Relaxed structures: UCuP2

Biaxial strain was applied to UCuP2 in the (001) plane. Positive strain is tensile. Indices refer to the conventional cell of the ordered crystal (I4/mmm). The atoms and the rest of the lattice relaxed, so that the only stress is the imposed one.

UCuP2 (I4/mmm), spin-polarized, relaxed in PBEsol:
{"group": "I4/mmm", "cell": {"a": 3.722, "c": 18.193}, "sites": [["Cu", "4d", 0, 0.5, 0.25], ["P", "4c", 0, 0.5, 0], ["P", "4e", 0, 0, 0.3323], ["U", "4e", 0, 0, 0.1094]]}

UCuP2 (I4/mmm), spin-polarized, relaxed in HSE06:
{"group": "I4/mmm", "cell": {"a": 3.805, "c": 18.734}, "sites": [["Cu", "4d", 0, 0.5, 0.25], ["P", "4c", 0, 0.5, 0], ["P", "4e", 0, 0, 0.33], ["U", "4e", 0, 0, 0.1099]]}

UCuP2 (I4/mmm), +1.5% biaxial strain in the (001) plane, spin-polarized, relaxed in PBEsol:
{"group": "I4/mmm", "cell": {"a": 3.778, "c": 17.832}, "sites": [["Cu", "4d", 0, 0.5, 0.25], ["P", "4c", 0, 0.5, 0], ["P", "4e", 0, 0, 0.3328], ["U", "4e", 0, 0, 0.1101]]}

UCuP2 (I4/mmm), +1.5% biaxial strain in the (001) plane, spin-polarized, relaxed in HSE06 (doubtful):
{"group": "I4/mmm", "cell": {"a": 3.862, "c": 18.498}, "sites": [["Cu", "4d", 0, 0.5, 0.25], ["P", "4c", 0, 0.5, 0], ["P", "4e", 0, 0, 0.33], ["U", "4e", 0, 0, 0.1101]]}

UCuP2 (I4/mmm), +3% biaxial strain in the (001) plane, spin-polarized, relaxed in PBEsol:
{"group": "I4/mmm", "cell": {"a": 3.834, "c": 17.492}, "sites": [["Cu", "4d", 0, 0.5, 0.25], ["P", "4c", 0, 0.5, 0], ["P", "4e", 0, 0, 0.3331], ["U", "4e", 0, 0, 0.1107]]}

UCuP2 (I4/mmm), +3% biaxial strain in the (001) plane, spin-polarized, relaxed in HSE06 (doubtful):
{"group": "I4/mmm", "cell": {"a": 3.919, "c": 18.28}, "sites": [["Cu", "4d", 0, 0.5, 0.25], ["P", "4c", 0, 0.5, 0], ["P", "4e", 0, 0, 0.3297], ["U", "4e", 0, 0, 0.11]]}

UCuP2 (I4/mmm), +4.5% biaxial strain in the (001) plane, spin-polarized, relaxed in PBEsol:
{"group": "I4/mmm", "cell": {"a": 3.89, "c": 17.148}, "sites": [["Cu", "4d", 0, 0.5, 0.25], ["P", "4c", 0, 0.5, 0], ["P", "4e", 0, 0, 0.3333], ["U", "4e", 0, 0, 0.111]]}

UCuP2 (I4/mmm), +4.5% biaxial strain in the (001) plane, spin-polarized, relaxed in HSE06 (doubtful):
{"group": "I4/mmm", "cell": {"a": 3.976, "c": 18.064}, "sites": [["Cu", "4d", 0, 0.5, 0.25], ["P", "4c", 0, 0.5, 0], ["P", "4e", 0, 0, 0.3295], ["U", "4e", 0, 0, 0.1105]]}

UCuP2 (I4/mmm), +4.5% biaxial strain in the (001) plane, other dimensions held, spin-polarized, relaxed in PBEsol:
{"group": "I4/mmm", "cell": {"a": 3.89, "c": 18.194}, "sites": [["Cu", "4d", 0, 0.5, 0.25], ["P", "4c", 0, 0.5, 0], ["P", "4e", 0, 0, 0.3308], ["U", "4e", 0, 0, 0.1091]]}

UCuP2 (I4/mmm), +4.5% biaxial strain in the (001) plane, other dimensions held, spin-polarized, relaxed in HSE06:
{"group": "I4/mmm", "cell": {"a": 3.976, "c": 18.734}, "sites": [["Cu", "4d", 0, 0.5, 0.25], ["P", "4c", 0, 0.5, 0], ["P", "4e", 0, 0, 0.3293], ["U", "4e", 0, 0, 0.1086]]}
